Relaxed structures: In2GaAlN4

The Al and Ga atoms of In2GaAlN4 were arranged in different patterns on the sites that they share. All patterns used one cell of 24 atoms with 6 of these sites, and the atoms and the lattice relaxed.

In2GaAlN4 (P1), P1 order with 67% unlike pairs, relaxed in PBEsol (VASP):
24
Lattice="0.9951 -3.3253 -5.6732 -4.5759 1.6621 -5.6764 5.5728 4.9894 0.003" pbc="T T T"
In -1.019 -0.009 -9.927
N -0.375 1.668 -8.84
Al -4.061 0.001 -8.499
Ga 1.508 1.665 -8.506
N 1.92 -0.043 -7.477
N 1.894 3.364 -7.439
In -1.535 -1.657 -7.1
In -1.537 1.671 -7.091
N -0.871 0.004 -6.001
N 4.691 1.665 -6.001
N -0.827 3.32 -5.99
Ga 1.012 0.003 -5.661
Ga -4.564 1.66 -5.682
Al 1.012 3.324 -5.67
N 1.412 -1.671 -4.577
N 1.397 1.708 -4.607
N 1.425 4.953 -4.646
In -2.017 -0.005 -4.242
In 3.538 1.679 -4.247
N -1.327 1.659 -3.154
N 4.254 3.326 -3.149
Al 0.512 1.659 -2.841
N 0.91 0.006 -1.839
In 3.058 3.312 -1.416

In2GaAlN4 (P1), P1 order with 56% unlike pairs, relaxed in PBEsol (VASP):
24
Lattice="0.9956 -3.3255 -5.6733 -4.5769 1.6631 -5.6769 5.5711 4.987 0.0038" pbc="T T T"
In -1.041 -0.016 -9.919
N -0.381 1.658 -8.836
Al -4.065 0.009 -8.509
Ga 1.505 1.666 -8.513
N 1.923 -0.038 -7.481
N 1.918 3.363 -7.48
In -1.52 -1.666 -7.096
In -1.554 1.662 -7.094
N -0.87 0.004 -6.003
N 4.738 1.663 -5.991
N -0.877 3.32 -5.997
Ga 1.012 -0.01 -5.663
Al -4.564 1.669 -5.682
Ga 1.009 3.33 -5.667
N 1.394 -1.708 -4.601
N 1.415 1.661 -4.579
N 1.423 5.032 -4.649
In 3.557 1.672 -4.25
In -2.019 0.005 -4.245
N -1.318 1.662 -3.153
N 4.247 3.329 -3.154
Al 0.515 1.65 -2.825
N 0.88 0 -1.793
In 3.058 3.329 -1.417
